Relaxed structures: FeSi2

In FeSi2, one Fe atom in 16 (site 2 of 2) was replaced by V, Nb or Ta. All runs used one cell of 48 atoms, in which the atoms and the lattice relaxed.

V substituting for Fe (site 2 of 2) in FeSi2 (Cmce), 1 in 16, spin-polarized, relaxed in r2SCAN:
48
Lattice="0 7.7297 -0.0342 -9.8454 0 0 4.9227 -3.8992 7.8045" pbc="T T T"
Fe -7.065 3.882 0
Fe -2.78 3.882 0
Si -6.195 1.757 0.378
Si -3.651 1.757 0.378
Si -8.585 5.624 0.364
Si -1.26 5.624 0.364
V -4.923 5.201 1.295
Fe 0 1.492 1.458
Si -6.175 -0.359 1.762
Si -3.67 -0.359 1.762
Si -8.608 3.518 1.758
Si -1.237 3.518 1.758
Si -1.248 -0.342 2.123
Si 1.248 -0.342 2.123
Si -6.218 3.436 2.176
Si -3.628 3.436 2.176
Fe -4.923 1.468 2.442
Fe 0 5.357 2.408
Si -1.257 1.734 3.5
Si 1.257 1.734 3.5
Si -6.192 5.583 3.489
Si -3.653 5.583 3.489
Fe -7.068 -0.017 3.9
Fe -2.777 -0.017 3.9
Fe -2.116 3.84 3.896
Fe 2.116 3.84 3.896
Si -1.262 -1.76 4.281
Si 1.262 -1.76 4.281
Si -6.19 2.076 4.298
Si -3.655 2.076 4.298
Fe 0 2.365 5.323
Fe -4.923 -1.52 5.367
Si -6.168 4.186 5.645
Si -3.678 4.186 5.645
Si -1.25 0.325 5.666
Si 1.25 0.325 5.666
Si -3.672 0.309 6.025
Si 3.672 0.309 6.025
Si -1.246 4.216 5.992
Si 1.246 4.216 5.992
Fe 0 -1.5 6.348
Fe -4.923 2.346 6.317
Si -1.299 2.143 7.316
Si 1.299 2.143 7.316
Si -3.664 -1.775 7.416
Si 3.664 -1.775 7.416
Fe -2.802 -3.88 7.795
Fe 2.802 -3.88 7.795

V substituting for Fe (site 2 of 2) in FeSi2 (Cmce), 1 in 16, spin-polarized, relaxed in PBEsol:
48
Lattice="0 7.74 -0.0296 -9.8004 0 0 4.9002 -3.8998 7.7923" pbc="T T T"
Fe -7.025 3.887 -0.001
Fe -2.775 3.887 -0.001
Si -6.167 1.756 0.388
Si -3.633 1.756 0.388
Si -8.542 5.63 0.373
Si -1.258 5.63 0.373
V -4.9 5.231 1.322
Fe 0 1.487 1.454
Si -6.141 -0.362 1.756
Si -3.659 -0.362 1.756
Si -8.565 3.52 1.754
Si -1.236 3.52 1.754
Si -1.242 -0.346 2.124
Si 1.242 -0.346 2.124
Si -6.165 3.439 2.17
Si -3.636 3.439 2.17
Fe -4.9 1.455 2.444
Fe 0 5.356 2.409
Si -1.255 1.738 3.487
Si 1.255 1.738 3.487
Si -6.159 5.595 3.482
Si -3.642 5.595 3.482
Fe -7.031 -0.013 3.898
Fe -2.77 -0.013 3.898
Fe -2.101 3.847 3.89
Fe 2.101 3.847 3.89
Si -1.26 -1.76 4.28
Si 1.26 -1.76 4.28
Si -6.162 2.084 4.294
Si -3.638 2.084 4.294
Fe 0 2.379 5.308
Fe -4.9 -1.511 5.364
Si -6.137 4.199 5.636
Si -3.663 4.199 5.636
Si -1.241 0.334 5.654
Si 1.241 0.334 5.654
Si -3.658 0.318 6.021
Si 3.658 0.318 6.021
Si -1.239 4.225 5.991
Si 1.239 4.225 5.991
Fe 0 -1.493 6.339
Fe -4.9 2.359 6.314
Si -1.285 2.143 7.305
Si 1.285 2.143 7.305
Si -3.643 -1.772 7.401
Si 3.643 -1.772 7.401
Fe -2.796 -3.882 7.782
Fe 2.796 -3.882 7.782

Nb substituting for Fe (site 2 of 2) in FeSi2 (Cmce), 1 in 16, spin-polarized, relaxed in r2SCAN:
48
Lattice="0 7.7726 -0.0451 -9.8822 0 0 4.9411 -3.9318 7.8202" pbc="T T T"
Fe -7.134 3.897 -0.015
Fe -2.748 3.897 -0.015
Si -6.232 1.77 0.385
Si -3.65 1.77 0.385
Si -8.636 5.656 0.368
Si -1.246 5.656 0.368
Nb -4.941 5.175 1.189
Fe 0 1.497 1.473
Si -6.2 -0.345 1.758
Si -3.682 -0.345 1.758
Si -8.649 3.53 1.762
Si -1.234 3.53 1.762
Si -1.252 -0.342 2.129
Si 1.252 -0.342 2.129
Si -6.264 3.39 2.208
Si -3.618 3.39 2.208
Fe 0 5.382 2.407
Fe -4.941 1.458 2.456
Si -1.262 1.74 3.511
Si 1.262 1.74 3.511
Si -6.21 5.617 3.489
Si -3.672 5.617 3.489
Fe -7.105 -0.023 3.91
Fe -2.778 -0.023 3.91
Fe -2.115 3.859 3.906
Fe 2.115 3.859 3.906
Si -1.269 -1.774 4.282
Si 1.269 -1.774 4.282
Si -6.213 2.073 4.313
Si -3.67 2.073 4.313
Fe -4.941 -1.535 5.379
Fe 0 2.377 5.371
Si -6.185 4.21 5.641
Si -3.697 4.21 5.641
Si -1.263 0.302 5.678
Si 1.263 0.302 5.678
Si -3.694 0.297 6.031
Si 3.694 0.297 6.031
Si -1.253 4.263 5.998
Si 1.253 4.263 5.998
Fe -4.941 2.356 6.32
Fe 0 -1.501 6.382
Si -1.432 2.174 7.247
Si 1.432 2.174 7.247
Si -3.69 -1.794 7.428
Si 3.69 -1.794 7.428
Fe -2.839 -3.9 7.807
Fe 2.839 -3.9 7.807

Nb substituting for Fe (site 2 of 2) in FeSi2 (Cmce), 1 in 16, spin-polarized, relaxed in PBEsol:
48
Lattice="0 7.7684 -0.0507 -9.8389 0 0 4.9194 -3.9353 7.8195" pbc="T T T"
Fe -7.089 3.897 -0.015
Fe -2.75 3.897 -0.015
Si -6.204 1.767 0.389
Si -3.635 1.767 0.389
Si -8.59 5.652 0.37
Si -1.249 5.652 0.37
Nb -4.919 5.146 1.184
Fe 0 1.489 1.464
Si -6.169 -0.361 1.754
Si -3.67 -0.361 1.754
Si -8.612 3.526 1.755
Si -1.227 3.526 1.755
Si -1.246 -0.346 2.131
Si 1.246 -0.346 2.131
Si -6.241 3.376 2.217
Si -3.598 3.376 2.217
Fe 0 5.373 2.405
Fe -4.919 1.451 2.46
Si -1.258 1.736 3.499
Si 1.258 1.736 3.499
Si -6.185 5.605 3.475
Si -3.654 5.605 3.475
Fe -7.064 -0.026 3.907
Fe -2.775 -0.026 3.907
Fe -2.098 3.853 3.902
Fe 2.098 3.853 3.902
Si -1.265 -1.771 4.286
Si 1.265 -1.771 4.286
Si -6.188 2.068 4.325
Si -3.65 2.068 4.325
Fe 0 2.387 5.34
Fe -4.919 -1.534 5.373
Si -6.158 4.207 5.634
Si -3.681 4.207 5.634
Si -1.253 0.31 5.668
Si 1.253 0.31 5.668
Si -3.678 0.294 6.035
Si 3.678 0.294 6.035
Si -1.243 4.264 5.992
Si 1.243 4.264 5.992
Fe -4.919 2.357 6.323
Fe 0 -1.492 6.385
Si -1.399 2.174 7.232
Si 1.399 2.174 7.232
Si -3.67 -1.797 7.421
Si 3.67 -1.797 7.421
Fe -2.826 -3.905 7.807
Fe 2.826 -3.905 7.807

Ta substituting for Fe (site 2 of 2) in FeSi2 (Cmce), 1 in 16, spin-polarized, relaxed in r2SCAN:
48
Lattice="0 7.775 -0.0452 -9.8742 0 0 4.9371 -3.9331 7.8226" pbc="T T T"
Fe -7.117 3.9 -0.013
Fe -2.758 3.9 -0.013
Si -6.226 1.767 0.385
Si -3.648 1.767 0.385
Si -8.627 5.657 0.367
Si -1.248 5.657 0.367
Ta -4.937 5.184 1.203
Fe 0 1.498 1.471
Si -6.199 -0.346 1.759
Si -3.676 -0.346 1.759
Si -8.639 3.532 1.761
Si -1.235 3.532 1.761
Si -1.25 -0.342 2.129
Si 1.25 -0.342 2.129
Si -6.254 3.386 2.209
Si -3.621 3.386 2.209
Fe 0 5.383 2.407
Fe -4.937 1.452 2.458
Si -1.261 1.741 3.508
Si 1.261 1.741 3.508
Si -6.207 5.619 3.491
Si -3.667 5.619 3.491
Fe -7.1 -0.021 3.912
Fe -2.774 -0.021 3.912
Fe -2.114 3.859 3.906
Fe 2.114 3.859 3.906
Si -1.268 -1.774 4.283
Si 1.268 -1.774 4.283
Si -6.208 2.072 4.316
Si -3.667 2.072 4.316
Fe -4.937 -1.534 5.383
Fe 0 2.381 5.366
Si -6.179 4.211 5.642
Si -3.695 4.211 5.642
Si -1.261 0.304 5.677
Si 1.261 0.304 5.677
Si -3.689 0.298 6.035
Si 3.689 0.298 6.035
Si -1.252 4.265 5.998
Si 1.252 4.265 5.998
Fe -4.937 2.356 6.323
Fe 0 -1.503 6.382
Si -1.423 2.175 7.249
Si 1.423 2.175 7.249
Si -3.684 -1.794 7.431
Si 3.684 -1.794 7.431
Fe -2.837 -3.902 7.809
Fe 2.837 -3.902 7.809

Ta substituting for Fe (site 2 of 2) in FeSi2 (Cmce), 1 in 16, spin-polarized, relaxed in PBEsol:
48
Lattice="0 7.7699 -0.0517 -9.8327 0 0 4.9164 -3.9371 7.8236" pbc="T T T"
Fe -7.073 3.9 -0.014
Fe -2.759 3.9 -0.014
Si -6.199 1.764 0.388
Si -3.634 1.764 0.388
Si -8.582 5.653 0.368
Si -1.251 5.653 0.368
Ta -4.916 5.153 1.195
Fe 0 1.49 1.462
Si -6.168 -0.362 1.756
Si -3.664 -0.362 1.756
Si -8.605 3.527 1.754
Si -1.228 3.527 1.754
Si -1.245 -0.347 2.131
Si 1.245 -0.347 2.131
Si -6.236 3.371 2.22
Si -3.597 3.371 2.22
Fe 0 5.373 2.404
Fe -4.916 1.446 2.463
Si -1.257 1.736 3.498
Si 1.257 1.736 3.498
Si -6.184 5.606 3.478
Si -3.648 5.606 3.478
Fe -7.061 -0.025 3.91
Fe -2.771 -0.025 3.91
Fe -2.096 3.853 3.903
Fe 2.096 3.853 3.903
Si -1.264 -1.771 4.288
Si 1.264 -1.771 4.288
Si -6.185 2.066 4.329
Si -3.648 2.066 4.329
Fe 0 2.39 5.334
Fe -4.916 -1.534 5.378
Si -6.154 4.207 5.636
Si -3.679 4.207 5.636
Si -1.251 0.312 5.668
Si 1.251 0.312 5.668
Si -3.673 0.293 6.039
Si 3.673 0.293 6.039
Si -1.242 4.265 5.992
Si 1.242 4.265 5.992
Fe -4.916 2.356 6.327
Fe 0 -1.494 6.386
Si -1.389 2.175 7.234
Si 1.389 2.175 7.234
Si -3.666 -1.798 7.425
Si 3.666 -1.798 7.425
Fe -2.825 -3.906 7.81
Fe 2.825 -3.906 7.81
